Hf3ZrGa2C2 (P3m1)

This crystal was derived from Hf3ZrIn2C2 (P3m1) by replacing In by Ga.

r2SCAN: meta-GGA DFT (our DFT code), gave the structure
PBEsol: plane-wave DFT (our DFT code), relaxed for itself

Computing times, on virtual CPUs of a shared AMD EPYC server
Method | k-points | One run
r2SCAN (our DFT code) | 13×13×3 | 1.7 min on 1 CPU
PBEsol (our DFT code) | 13×13×3 | 57 s on 1 CPU
MS-B86bl (VASP) | 13×13×3 | not given
SCAN (GPAW) | 13×13×3 | not given
One run is the wall time to compute the 8-atom cell from scratch, at fixed geometry with those k-points, plus any analysis of its bands, orbitals and charges, which differs between methods.

The formation energy's elemental references include diamond-cubic C. The resistivity is only the part that phonons cause in a perfect, ordered crystal, by the Boltzmann equation with harmonic phonons and no thermal expansion. In tests, half of 74 compounds measured 1.1 to 2 times r2SCAN's value, or 1.2 to 2.1 times PBEsol's, in part from their defects. A quarter measured more, carbides often several times as much, and a few about a third less than was computed. Spin-orbit coupling is left out, and can matter with Hf: in tests with Ta, W, Re, Ir and Pt, leaving it out put the resistivity 4 to 36% low. The mean over directions is the inverse of the mean conductivity, and is near a polycrystal's value.

Method | Formation energy (eV/atom) | Volume per atom (Å³) | Resistivity from phonons at 300 K (mean over directions), in μΩ cm | Bulk modulus (GPa)
r2SCAN | −0.871 | 16.41 | 21.2 | n/a
PBEsol | −0.811 | 16.09 | 19.0 | 146

It has no band gap in r2SCAN, and the states at the Fermi level are mainly Hf d and Zr d.

At 0 K, r2SCAN finds no imaginary vibration in a supercell of 400 atoms.

The crystal is trigonal (P3m1). Its primitive cell in POSCAR format:
Hf3ZrGa2C2
1.0
3.2916 0 0
-1.6458 2.8506 0
0 0 13.9896
C Zr Ga Hf
2 1 2 3
Direct
0.6667 0.3333 0.4167
0.6667 0.3333 0.9208
0.3333 0.6667 0.828
0 0 0.6657
0.3333 0.6667 0.1682
0 0 0.0079
0 0 0.3277
0.3333 0.6667 0.5056